Relaxed structures: Sb2S3

One point defect at a time was put into strained Sb2S3: Sb vacancy; S-on-Sb antisite. The perfect cell has 35 atoms. Its lattice was held, and the atoms relaxed.

Sb2S3 (R-3m), under +1.5% of biaxial strain in the (0001) plane, relaxed in PBE+D3(BJ) (VASP):
{"group": "R-3m", "cell": {"a": 3.938, "c": 26.746}, "sites": [["S", "3a", 0, 0, 0], ["S", "6c", 0, 0, 0.2144], ["Sb", "6c", 0, 0, 0.3995]]}

A neutral Sb vacancy in Sb2S3 (R-3m), under +1.5% of biaxial strain in the (0001) plane, 35-atom cell, relaxed in PBE+D3(BJ) (VASP):
{"group": "R3", "cell": {"a": 10.418, "c": 26.746}, "sites": [["S", "3a", 0, 0, 0.3575], ["S", "3a", 0, 0, 0.5645], ["S", "3a", 0, 0, 0.7859], ["S", "9b", 0.0409, 0.2311, 0.2382], ["S", "9b", 0.0427, 0.2492, 0.0209], ["S", "9b", 0.0657, 0.2523, 0.4525], ["S", "9b", 0.1338, 0.719, 0.5701], ["S", "9b", 0.1366, 0.7012, 0.3582], ["S", "9b", 0.1565, 0.7288, 0.7856], ["Sb", "3a", 0, 0, 0.1724], ["Sb", "9b", 0.044, 0.2376, 0.8386], ["Sb", "9b", 0.0451, 0.239, 0.6398], ["Sb", "9b", 0.1304, 0.7016, 0.174], ["Sb", "9b", 0.1521, 0.7288, 0.9717]]}

A neutral S-on-Sb antisite in Sb2S3 (R-3m), under +1.5% of biaxial strain in the (0001) plane, 35-atom cell, spin-polarized, relaxed in PBE+D3(BJ) (VASP):
{"group": "R3", "cell": {"a": 10.418, "c": 26.746}, "sites": [["S", "3a", 0, 0, 0.0008], ["S", "3a", 0, 0, 0.3557], ["S", "3a", 0, 0, 0.5736], ["S", "3a", 0, 0, 0.7857], ["S", "9b", 0.0436, 0.224, 0.0238], ["S", "9b", 0.0508, 0.2327, 0.2379], ["S", "9b", 0.0586, 0.253, 0.451], ["S", "9b", 0.1343, 0.7168, 0.5703], ["S", "9b", 0.1426, 0.7214, 0.7861], ["S", "9b", 0.1428, 0.7106, 0.3547], ["Sb", "3a", 0, 0, 0.1737], ["Sb", "9b", 0.0434, 0.2367, 0.8372], ["Sb", "9b", 0.0555, 0.2395, 0.6352], ["Sb", "9b", 0.1272, 0.7012, 0.1718], ["Sb", "9b", 0.1406, 0.7101, 0.9688]]}
